Crystal record: ScAuTe2 (R-3m)

This crystal was modelled from ScAuO2 (R-3m) by replacing O by Te.

How was it computed?
We optimised the atoms and lattice with plane-wave HSE06 in VASP, keeping the symmetry. For comparison we relaxed it with r2SCAN (VASP), the machine-learned potential SevenNet-0 and SCAN (VASP).

Computing times, on virtual CPUs of a shared Intel Xeon server
Method | k-points | One run
HSE06 (VASP) | 4×4×4 | 5.2 min on 8 CPUs
r2SCAN (VASP) | 8×8×8 | 3.1 min on 1 CPU
SCAN (VASP) | 8×8×8 | 3.8 min on 1 CPU
r2SCANh (VASP) | 4×4×4 | 2.1 min on 8 CPUs
SevenNet-0 | n/a | under 1 s on 1 CPU
One run is the wall time to compute the 4-atom cell from scratch, at fixed geometry with those k-points, plus any analysis of its bands, orbitals and charges, which differs between methods. Semilocal runs correct the energies, forces and stresses of HSE06 (VASP) for a coarse k-mesh, and a single run's time leaves them out.

Spin-orbit coupling is left out of the properties listed below, though the crystal holds Te. The HSE06 k-mesh is coarse, which can put its gap about 0.05 eV off.

Where are the atoms?
Trigonal, R-3m (No. 166, hexagonal axes), with a = 4.290 Å, c = 24.796 Å
Te 6c (0, 0, 0.1036)
Sc 3b (0, 0, 1/2)
Au 3a (0, 0, 0)

Sc has 6 Te at 2.93 Å.

What does the calculation predict?
Band gap (eV): HSE06 gives 1.11, r2SCAN gives 0.47, SCAN gives 0.40
Formation energy (eV/atom): HSE06 gives −0.903, r2SCAN gives −0.844, SevenNet-0 gives −0.775, SCAN gives −0.806
Volume per atom (Å³): HSE06 gives 32.93, r2SCAN gives 32.76, SevenNet-0 gives 33.27, SCAN gives 32.34
Bulk modulus (GPa): SevenNet-0 gives 38
Harmonic-mean electron mass (m_e): r2SCAN gives 0.272, SCAN gives 0.252
Harmonic-mean hole mass (m_e): r2SCAN gives 0.26, SCAN gives 0.25
Shear modulus (GPa): SevenNet-0 gives 12
Highest TO phonon at Γ (cm⁻¹): SevenNet-0 gives 198

In HSE06 the valence edge is mainly Te p; the conduction edge is mainly Sc d and Au s. VdW-DF-cx in the program VASP disagrees on the band gap, giving 0.00 eV. PBEsol in the program Quantum ESPRESSO disagrees on the band gap, giving 0.00 eV.

What is known of its stability?
At 0 K, PBEsol in the program Quantum ESPRESSO finds no imaginary vibration at the zone centre.